Relaxed structures: Cd2ZnS2Se

In Cd2ZnS2Se, one Zn atom in 5 was replaced by Al, Ga or Au. All runs used one cell of 30 atoms, in which the atoms and the lattice relaxed.

Cd2ZnS2Se (Cm), relaxed in r2SCAN (VASP):
{"group": "Cm", "cell": {"a": 7.135, "b": 12.243, "c": 4.098, "beta": 125.04}, "sites": [["Cd", "4b", 0.4929, 0.168, 0.9929], ["S", "4b", 0.2352, 0.1588, 0.2352], ["Se", "2a", 0.2787, 0.5, 0.2787], ["Zn", "2a", 0.0151, 0, 0.0151]]}

Cd2ZnS2Se (started in Cm), relaxed in PBEsol (GPAW) (doubtful: it relaxed to a cell whose proportions differ from the given one's by over 8%):
{"group": "Imm2", "cell": {"a": 4.061, "b": 12.137, "c": 5.781}, "sites": [["Cd", "4d", 0, 0.1684, 0.0072], ["S", "4d", 0, 0.3406, 0.7638], ["Se", "2a", 0, 0, 0.7229], ["Zn", "2b", 0, 0.5, 0.9849]]}

Al substituting for Zn in Cd2ZnS2Se (Cm), 1 in 5, relaxed in r2SCAN (VASP):
30
Lattice="6.1631 6.1331 -2.9307 6.1631 -6.1331 -2.9307 -8.2379 0 -5.9048" pbc="T T T"
Al 4.087 0 -11.683
Cd 2.018 -2.048 -8.85
Cd 2.018 2.048 -8.85
S -2.064 -4.249 -7.484
S -2.064 4.249 -7.484
S 2.064 -4.184 -7.448
S 2.064 4.184 -7.448
Se -2.086 0 -7.205
Se 2.055 0 -7.171
Se 6.172 0 -7.158
Se 10.313 0 -7.139
Cd 0.025 -4.093 -5.923
Cd 4.114 -4.039 -5.928
Cd 4.114 4.039 -5.928
Cd 0.025 4.093 -5.923
Zn -4.107 0 -5.784
Zn -0.024 0 -5.82
Zn 4.109 0 -5.775
Zn 8.201 0 -5.737
S -0.024 -1.95 -4.533
S 8.224 -1.958 -4.478
S 4.09 -1.942 -4.474
S 4.09 1.942 -4.474
S -0.024 1.95 -4.533
S 8.224 1.958 -4.478
Cd 2.009 -2.081 -3.006
Cd 6.154 -2.051 -2.993
Cd 2.009 2.081 -3.006
Cd 6.154 2.051 -2.993
Se 2.006 0 -1.271

Al substituting for Zn in Cd2ZnS2Se (Cm), 1 in 5, relaxed in PBEsol (GPAW) (doubtful: it relaxed to a cell whose proportions differ from the given one's by over 8%):
30
Lattice="6.1164 6.0818 -2.8918 6.1164 -6.0818 -2.8918 -8.1815 0 -5.839" pbc="T T T"
Al 4.049 0 -11.545
Cd 1.995 -2.036 -8.747
Cd 1.995 2.036 -8.747
S -2.052 -4.188 -7.377
S 2.044 -4.14 -7.35
S 2.044 4.14 -7.35
S -2.052 4.188 -7.377
Se -2.069 0 -7.122
Se 2.034 0 -7.094
Se 6.118 0 -7.077
Se 10.212 0 -7.071
Cd 0.02 -4.054 -5.854
Cd 4.079 -3.999 -5.859
Cd 4.079 3.999 -5.859
Cd 0.02 4.054 -5.854
Zn -4.079 0 -5.716
Zn -0.022 0 -5.745
Zn 4.07 0 -5.706
Zn 8.136 0 -5.667
S -0.022 -1.943 -4.468
S -0.022 1.943 -4.468
S 4.059 -1.934 -4.413
S 8.16 -1.948 -4.413
S 4.059 1.934 -4.413
S 8.16 1.948 -4.413
Cd 1.995 -2.071 -2.97
Cd 6.106 -2.035 -2.953
Cd 6.106 2.035 -2.953
Cd 1.995 2.071 -2.97
Se 2.015 0 -1.274

Ga substituting for Zn in Cd2ZnS2Se (Cm), 1 in 5, relaxed in r2SCAN (VASP):
30
Lattice="6.173 6.1471 -2.9396 6.173 -6.1471 -2.9396 -8.2266 0 -5.8707" pbc="T T T"
Ga 4.119 0 -11.68
Cd 2.039 -2.075 -8.838
Cd 2.039 2.075 -8.838
S -2.06 -4.172 -7.414
S 2.043 -4.199 -7.425
S -2.06 4.172 -7.414
S 2.043 4.199 -7.425
Se -2.04 0 -7.151
Se 2.06 0 -7.183
Se 6.164 0 -7.177
Se 10.238 0 -7.208
Cd 0.013 -4.071 -5.89
Cd 4.115 -4.063 -5.943
Cd 0.013 4.071 -5.89
Cd 4.115 4.063 -5.943
Zn -4.086 0 -5.764
Zn 0.023 0 -5.78
Zn 4.114 0 -5.799
Zn 8.197 0 -5.768
S 4.127 -1.952 -4.51
S 8.227 -1.952 -4.494
S 0.013 -1.943 -4.48
S 0.013 1.943 -4.48
S 4.127 1.952 -4.51
S 8.227 1.952 -4.494
Cd 2.079 -2.09 -2.998
Cd 6.167 -2.035 -2.981
Cd 6.167 2.035 -2.981
Cd 2.079 2.09 -2.998
Se 2.107 0 -1.332

Ga substituting for Zn in Cd2ZnS2Se (Cm), 1 in 5, relaxed in PBEsol (GPAW) (doubtful: it relaxed to a cell whose proportions differ from the given one's by over 8%):
30
Lattice="6.1159 6.1012 -2.9075 6.1159 -6.1012 -2.9075 -8.153 0 -5.8117" pbc="T T T"
Ga 4.078 0 -11.559
Cd 2.018 -2.064 -8.746
Cd 2.018 2.064 -8.746
S 2.024 -4.16 -7.343
S -2.04 -4.114 -7.323
S -2.04 4.114 -7.323
S 2.024 4.16 -7.343
Se 10.134 0 -7.154
Se -2.024 0 -7.088
Se 2.038 0 -7.119
Se 6.103 0 -7.105
Cd 4.078 -4.023 -5.885
Cd 4.078 4.023 -5.885
Cd 0.014 -4.04 -5.826
Cd 0.014 4.04 -5.826
Zn -4.047 0 -5.704
Zn 0.017 0 -5.721
Zn 4.066 0 -5.727
Zn 8.122 0 -5.71
S 4.085 -1.946 -4.455
S 4.085 1.946 -4.455
S 0.014 -1.936 -4.431
S 8.152 -1.942 -4.44
S 0.014 1.936 -4.431
S 8.152 1.942 -4.44
Cd 2.055 -2.082 -2.964
Cd 6.11 -2.022 -2.953
Cd 6.11 2.022 -2.953
Cd 2.055 2.082 -2.964
Se 2.097 0 -1.334

Au substituting for Zn in Cd2ZnS2Se (Cm), 1 in 5, spin-polarized, relaxed in r2SCAN (VASP):
30
Lattice="6.1821 6.208 -2.8486 6.1821 -6.208 -2.8486 -8.2934 0 -5.807" pbc="T T T"
Au 4.216 0 -10.836
Cd 1.989 -2.117 -8.725
Cd 1.989 2.117 -8.725
S 2.041 -4.224 -7.279
S -2.067 -3.978 -7.307
S -2.067 3.978 -7.307
S 2.041 4.224 -7.279
Se 2.005 0 -7.116
Se 6.117 0 -7.066
Se -2.083 0 -7.046
Se 10.318 0 -6.963
Cd -0.012 -4.066 -5.787
Zn 8.231 0 -5.766
Cd -0.012 4.066 -5.787
Cd 4.079 -4.158 -5.741
Zn -4.122 0 -5.661
Zn -0.012 0 -5.678
Zn 4.043 0 -5.728
Cd 4.079 4.158 -5.741
S -0.018 -1.941 -4.378
S 4.052 -1.941 -4.429
S 8.245 -1.947 -4.439
S -0.018 1.941 -4.378
S 4.052 1.941 -4.429
S 8.245 1.947 -4.439
Cd 6.154 -1.946 -3.026
Cd 6.154 1.946 -3.026
Cd 2.027 -2.056 -2.87
Cd 2.027 2.056 -2.87
Se 2.102 0 -1.178

Au substituting for Zn in Cd2ZnS2Se (Cm), 1 in 5, spin-polarized, relaxed in PBEsol (GPAW) (doubtful):
30
Lattice="6.1532 6.1575 -2.8474 6.1532 -6.1575 -2.8474 -8.1974 0 -5.6807" pbc="T T T"
Au 4.088 0 -10.923
Cd 2.038 -2.113 -8.595
Cd 2.038 2.113 -8.595
S 2.066 -4.205 -7.17
S -2.049 -3.966 -7.187
S -2.049 3.966 -7.187
S 2.066 4.205 -7.17
Se 2.037 0 -7.026
Se 6.11 0 -7.018
Se -2.011 0 -6.927
Se 10.239 0 -6.939
Cd 4.116 -4.096 -5.705
Cd 0.008 -4.038 -5.733
Zn 4.065 0 -5.662
Zn 8.172 0 -5.69
Cd 0.008 4.038 -5.733
Cd 4.116 4.096 -5.705
Zn -4.066 0 -5.597
Zn 0.042 0 -5.59
S 4.077 -1.939 -4.386
S 8.21 -1.946 -4.404
S 4.077 1.939 -4.386
S 8.21 1.946 -4.404
S 0.022 -1.943 -4.314
S 0.022 1.943 -4.314
Cd 6.151 -1.946 -2.984
Cd 6.151 1.946 -2.984
Cd 2.073 -2.041 -2.846
Cd 2.073 2.041 -2.846
Se 2.089 0 -1.211
